Relaxed structures: Rb2Se

Films of Rb2Se with (111) faces were cut to different thicknesses. Each has the bulk's composition, and bare surfaces. The in-plane lattice was held at the bulk's, and all atoms relaxed.

Rb2Se (Fm-3m), relaxed in PBE+D3(BJ) (CP2K):
{"group": "Fm-3m", "cell": {"a": 8.031}, "sites": [["Rb", "8c", 0.25, 0.25, 0.25], ["Se", "4a", 0, 0, 0]]}

The (111) surface of Rb2Se (Fm-3m), 4.6 Å film, relaxed in PBEsol (Quantum ESPRESSO):
3
Lattice="5.6203 0 0 -2.8101 4.8673 0 0 0 15.2971" pbc="T T F"
Rb 0 0 6.492
Se 2.81 1.622 7.649
Rb 0 3.245 8.805

The (111) surface of Rb2Se (Fm-3m), 4.6 Å film, relaxed in PBE (GPAW):
3
Lattice="5.7291 0 0 -2.8646 4.9616 0 0 0 15.2971" pbc="T T F"
Rb 0 0 6.467
Se 2.865 1.654 7.649
Rb 0 3.308 8.83

The (111) surface of Rb2Se (Fm-3m), 4.6 Å film, relaxed in PBE+D3(BJ) (CP2K):
3
Lattice="5.6791 0 0 -2.8396 4.9182 0 0 0 15.2971" pbc="T T F"
Rb 0 0 6.418
Se 2.84 1.639 7.649
Rb 0 3.279 8.88

The (111) surface of Rb2Se (Fm-3m), 9.2 Å film, relaxed in PBEsol (Quantum ESPRESSO):
6
Lattice="5.6203 0 0 -2.8101 4.8673 0 0 0 19.8912" pbc="T T F"
Rb 0 0 6.512
Se 2.81 1.622 7.63
Rb 0 3.245 8.812
Rb 2.81 1.622 11.079
Se 0 3.245 12.262
Rb 0 0 13.379

The (111) surface of Rb2Se (Fm-3m), 9.2 Å film, relaxed in PBE (GPAW):
6
Lattice="5.7291 0 0 -2.8646 4.9616 0 0 0 19.8912" pbc="T T F"
Rb 0 0 6.43
Se 2.865 1.654 7.577
Rb 0 3.308 8.786
Rb 2.865 1.654 11.105
Se 0 3.308 12.314
Rb 0 0 13.461

The (111) surface of Rb2Se (Fm-3m), 9.2 Å film, relaxed in PBE+D3(BJ) (CP2K):
6
Lattice="5.6791 0 0 -2.8396 4.9182 0 0 0 19.8912" pbc="T T F"
Rb 0 0 6.401
Se 2.84 1.639 7.579
Rb 0 3.279 8.802
Rb 2.84 1.639 11.089
Se 0 3.279 12.312
Rb 0 0 13.49

The (111) surface of Rb2Se (Fm-3m), 13.8 Å film, relaxed in PBEsol (Quantum ESPRESSO):
9
Lattice="5.6203 0 0 -2.8101 4.8673 0 0 0 24.4854" pbc="T T F"
Rb 0 0 6.512
Se 2.81 1.622 7.632
Rb 0 3.245 8.809
Rb 2.81 1.622 11.089
Se 0 3.245 12.243
Rb 0 0 13.396
Rb 0 3.245 15.677
Se 0 0 16.853
Rb 2.81 1.622 17.974

The (111) surface of Rb2Se (Fm-3m), 13.8 Å film, relaxed in PBE (GPAW):
9
Lattice="5.7291 0 0 -2.8646 4.9616 0 0 0 24.4854" pbc="T T F"
Rb 0 0 6.377
Se 2.865 1.654 7.524
Rb 0 3.308 8.729
Rb 2.865 1.654 11.06
Se 0 3.308 12.243
Rb 0 0 13.425
Rb 0 3.308 15.757
Se 0 0 16.961
Rb 2.865 1.654 18.109

The (111) surface of Rb2Se (Fm-3m), 13.8 Å film, relaxed in PBE+D3(BJ) (CP2K):
9
Lattice="5.6791 0 0 -2.8396 4.9182 0 0 0 24.4854" pbc="T T F"
Rb 0 0 6.375
Se 2.84 1.639 7.552
Rb 0 3.279 8.765
Rb 2.84 1.639 11.067
Se 0 3.279 12.243
Rb 0 0 13.419
Rb 0 3.279 15.721
Se 0 0 16.934
Rb 2.84 1.639 18.11

The (111) surface of Rb2Se (Fm-3m), 18.4 Å film, relaxed in PBEsol (Quantum ESPRESSO):
12
Lattice="5.6203 0 0 -2.8101 4.8673 0 0 0 29.0796" pbc="T T F"
Rb 0 0 6.513
Se 2.81 1.622 7.633
Rb 0 3.245 8.81
Rb 2.81 1.622 11.09
Se 0 3.245 12.244
Rb 0 0 13.391
Rb 0 3.245 15.688
Se 0 0 16.835
Rb 2.81 1.622 17.989
Rb 0 0 20.27
Se 2.81 1.622 21.447
Rb 0 3.245 22.566

The (111) surface of Rb2Se (Fm-3m), 18.4 Å film, relaxed in PBE (GPAW):
12
Lattice="5.7291 0 0 -2.8646 4.9616 0 0 0 29.0796" pbc="T T F"
Rb 0 0 6.322
Se 2.865 1.654 7.47
Rb 0 3.308 8.675
Rb 2.865 1.654 11.007
Se 0 3.308 12.19
Rb 0 0 13.368
Rb 0 3.308 15.711
Se 0 0 16.889
Rb 2.865 1.654 18.073
Rb 0 0 20.405
Se 2.865 1.654 21.609
Rb 0 3.308 22.758

The (111) surface of Rb2Se (Fm-3m), 18.4 Å film, relaxed in PBE+D3(BJ) (CP2K):
12
Lattice="5.6791 0 0 -2.8396 4.9182 0 0 0 29.0796" pbc="T T F"
Rb 0 0 6.354
Se 2.84 1.639 7.531
Rb 0 3.279 8.742
Rb 2.84 1.639 11.044
Se 0 3.279 12.218
Rb 0 0 13.38
Rb 0 3.279 15.699
Se 0 0 16.862
Rb 2.84 1.639 18.035
Rb 0 0 20.338
Se 2.84 1.639 21.549
Rb 0 3.279 22.725
